Relaxed structures: CrPt2Ni

In CrPt2Ni, one Cr atom in 8 was replaced by Mn or Co. All runs used one cell of 32 atoms, in which the atoms and the lattice relaxed.

CrPt2Ni (P4/mmm), spin-polarized, relaxed in PBEsol:
{"group": "P4/mmm", "cell": {"a": 3.8, "c": 3.669}, "sites": [["Cr", "1a", 0, 0, 0], ["Ni", "1c", 0.5, 0.5, 0], ["Pt", "2e", 0, 0.5, 0.5]]}

CrPt2Ni (P4/mmm), spin-polarized, relaxed in HSE06:
{"group": "P4/mmm", "cell": {"a": 3.891, "c": 3.709}, "sites": [["Cr", "1a", 0, 0, 0], ["Ni", "1c", 0.5, 0.5, 0], ["Pt", "2e", 0, 0.5, 0.5]]}

Mn substituting for Cr in CrPt2Ni (P4/mmm), 1 in 8, spin-polarized, relaxed in r2SCAN:
{"group": "I4/mmm", "cell": {"a": 7.701, "c": 14.758}, "sites": [["Cr", "2b", 0, 0, 0.5], ["Cr", "4c", 0, 0.5, 0], ["Cr", "4d", 0, 0.5, 0.25], ["Cr", "4e", 0, 0, 0.2499], ["Mn", "2a", 0, 0, 0], ["Ni", "8f", 0.25, 0.25, 0.25], ["Ni", "8h", 0.2495, 0.2495, 0], ["Pt", "16n", 0, 0.2501, 0.3748], ["Pt", "16n", 0, 0.2505, 0.1257]]}

Mn substituting for Cr in CrPt2Ni (P4/mmm), 1 in 8, spin-polarized, relaxed in PBEsol:
{"group": "I4/mmm", "cell": {"a": 7.602, "c": 14.667}, "sites": [["Cr", "2b", 0, 0, 0.5], ["Cr", "4c", 0, 0.5, 0], ["Cr", "4d", 0, 0.5, 0.25], ["Cr", "4e", 0, 0, 0.2496], ["Mn", "2a", 0, 0, 0], ["Ni", "8f", 0.25, 0.25, 0.25], ["Ni", "8h", 0.2475, 0.2475, 0.5], ["Pt", "16n", 0, 0.2501, 0.3745], ["Pt", "16n", 0, 0.2507, 0.1254]]}

Mn substituting for Cr in CrPt2Ni (P4/mmm), 1 in 8, spin-polarized, relaxed in HSE06:
{"group": "I4/mmm", "cell": {"a": 7.801, "c": 14.806}, "sites": [["Cr", "2b", 0, 0, 0.5], ["Cr", "4c", 0, 0.5, 0], ["Cr", "4d", 0, 0.5, 0.25], ["Cr", "4e", 0, 0, 0.25], ["Mn", "2a", 0, 0, 0], ["Ni", "8f", 0.25, 0.25, 0.25], ["Ni", "8h", 0.2498, 0.2498, 0], ["Pt", "16n", 0, 0.2505, 0.3747], ["Pt", "16n", 0, 0.2509, 0.1258]]}

Co substituting for Cr in CrPt2Ni (P4/mmm), 1 in 8, spin-polarized, relaxed in r2SCAN:
{"group": "I4/mmm", "cell": {"a": 7.69, "c": 14.741}, "sites": [["Co", "2a", 0, 0, 0], ["Cr", "2b", 0, 0, 0.5], ["Cr", "4c", 0, 0.5, 0], ["Cr", "4d", 0, 0.5, 0.25], ["Cr", "4e", 0, 0, 0.2504], ["Ni", "8f", 0.25, 0.25, 0.25], ["Ni", "8h", 0.2471, 0.2471, 0], ["Pt", "16n", 0, 0.2487, 0.1248], ["Pt", "16n", 0, 0.2505, 0.3751]]}

Co substituting for Cr in CrPt2Ni (P4/mmm), 1 in 8, spin-polarized, relaxed in PBEsol:
{"group": "I4/mmm", "cell": {"a": 7.59, "c": 14.656}, "sites": [["Co", "2a", 0, 0, 0], ["Cr", "2b", 0, 0, 0.5], ["Cr", "4c", 0, 0.5, 0], ["Cr", "4d", 0, 0.5, 0.25], ["Cr", "4e", 0, 0, 0.2502], ["Ni", "8f", 0.25, 0.25, 0.25], ["Ni", "8h", 0.248, 0.248, 0], ["Pt", "16n", 0, 0.2499, 0.1251], ["Pt", "16n", 0, 0.2503, 0.375]]}
